Relaxed structures: LaScO3

One point defect at a time was put into LaScO3: Sc vacancy; La-on-Sc antisite. The perfect cell has 40 atoms. Its lattice was held, and the atoms relaxed.

A neutral La-on-Sc antisite in LaScO3 (Pnma), 40-atom cell, relaxed in PBEsol (VASP):
{"group": "P-1", "cell": {"a": 8.072, "b": 8.072, "c": 9.828, "alpha": 113.66, "beta": 113.66, "gamma": 91.31}, "sites": [["La", "1d", 0.5, 0, 0], ["La", "2i", 0.1346, 0.1002, 0.7463], ["La", "2i", 0.1446, 0.5909, 0.7404], ["La", "2i", 0.3379, 0.8843, 0.2517], ["La", "2i", 0.3551, 0.4136, 0.2567], ["O", "2i", 0.0237, 0.7276, 0.5482], ["O", "2i", 0.0281, 0.2264, 0.951], ["O", "2i", 0.0934, 0.5701, 0.2503], ["O", "2i", 0.1753, 0.9719, 0.4387], ["O", "2i", 0.1926, 0.9041, 0.9212], ["O", "2i", 0.2056, 0.1552, 0.2495], ["O", "2i", 0.2722, 0.577, 0.0457], ["O", "2i", 0.3073, 0.3366, 0.7472], ["O", "2i", 0.3192, 0.5251, 0.5475], ["O", "2i", 0.4028, 0.9611, 0.7321], ["O", "2i", 0.4718, 0.7646, 0.4439], ["O", "2i", 0.4822, 0.3025, 0.0733], ["Sc", "1a", 0, 0, 0], ["Sc", "1c", 0, 0.5, 0], ["Sc", "1e", 0.5, 0.5, 0], ["Sc", "2i", 0.2515, 0.2488, 0.4976], ["Sc", "2i", 0.2516, 0.7542, 0.5032]]}
